Relaxed structures: Fe2O3

In Fe2O3, one Fe atom in 16 was replaced by Ru, Pd or W. All runs used one cell of 40 atoms, in which the atoms and the lattice relaxed.

Fe2O3 (R-3c), spin-polarized, relaxed in HSE06:
{"group": "R-3c", "cell": {"a": 4.804, "c": 13.036}, "sites": [["Fe", "12c", 0, 0, 0.1517], ["O", "18e", 0, 0.3051, 0.75]]}

Ru substituting for Fe in Fe2O3 (R-3c), 1 in 16, spin-polarized, relaxed in PBEsol:
{"group": "R3", "cell": {"a": 9.434, "c": 13.286}, "sites": [["Fe", "3a", 0, 0, 0.1502], ["Fe", "3a", 0, 0, 0.6548], ["Fe", "3a", 0, 0, 0.8464], ["Fe", "9b", 0, 0.4986, 0.6545], ["Fe", "9b", 0.001, 0.5011, 0.3458], ["Fe", "9b", 0.1665, 0.8325, 0.1783], ["Fe", "9b", 0.1675, 0.8301, 0.4899], ["O", "9b", 0.0006, 0.3438, 0.2503], ["O", "9b", 0.0007, 0.1559, 0.7507], ["O", "9b", 0.0097, 0.8333, 0.5834], ["O", "9b", 0.0102, 0.1774, 0.0826], ["O", "9b", 0.0102, 0.6758, 0.0829], ["O", "9b", 0.1584, 0.4848, 0.0867], ["O", "9b", 0.1631, 0.1598, 0.2448], ["O", "9b", 0.1668, 0.6756, 0.585], ["Ru", "3a", 0, 0, 0.3442]]}

Ru substituting for Fe in Fe2O3 (R-3c), 1 in 16, spin-polarized, relaxed in r2SCAN (doubtful):
{"group": "R3", "cell": {"a": 9.919, "c": 13.612}, "sites": [["Fe", "3a", 0, 0, 0.1368], ["Fe", "3a", 0, 0, 0.652], ["Fe", "3a", 0, 0, 0.8507], ["Fe", "9b", 0.0045, 0.5017, 0.3468], ["Fe", "9b", 0.1649, 0.8305, 0.9821], ["Fe", "9b", 0.1681, 0.8318, 0.4872], ["Fe", "9b", 0.1686, 0.3382, 0.1833], ["O", "9b", 0.0001, 0.3537, 0.251], ["O", "9b", 0.001, 0.6647, 0.7507], ["O", "9b", 0.0036, 0.8474, 0.2488], ["O", "9b", 0.0044, 0.181, 0.0813], ["O", "9b", 0.0216, 0.8354, 0.5835], ["O", "9b", 0.1612, 0.0012, 0.7512], ["O", "9b", 0.1623, 0.4932, 0.0869], ["O", "9b", 0.1685, 0.6879, 0.5855], ["Ru", "3a", 0, 0, 0.3452]]}

W substituting for Fe in Fe2O3 (R-3c), 1 in 16, spin-polarized, relaxed in PBEsol:
{"group": "R3", "cell": {"a": 9.543, "c": 13.752}, "sites": [["Fe", "3a", 0, 0, 0.151], ["Fe", "3a", 0, 0, 0.659], ["Fe", "3a", 0, 0, 0.8403], ["Fe", "9b", 0.0105, 0.5084, 0.6561], ["Fe", "9b", 0.1665, 0.8305, 0.6771], ["Fe", "9b", 0.1691, 0.8299, 0.1797], ["Fe", "9b", 0.1695, 0.339, 0.4922], ["O", "9b", 0.0008, 0.1675, 0.0825], ["O", "9b", 0.0019, 0.1586, 0.7492], ["O", "9b", 0.0047, 0.6698, 0.0827], ["O", "9b", 0.0076, 0.1719, 0.4174], ["O", "9b", 0.0137, 0.3365, 0.5848], ["O", "9b", 0.0149, 0.8382, 0.5866], ["O", "9b", 0.158, 0.1547, 0.2472], ["O", "9b", 0.1732, 0.681, 0.5795], ["W", "3a", 0, 0, 0.3439]]}
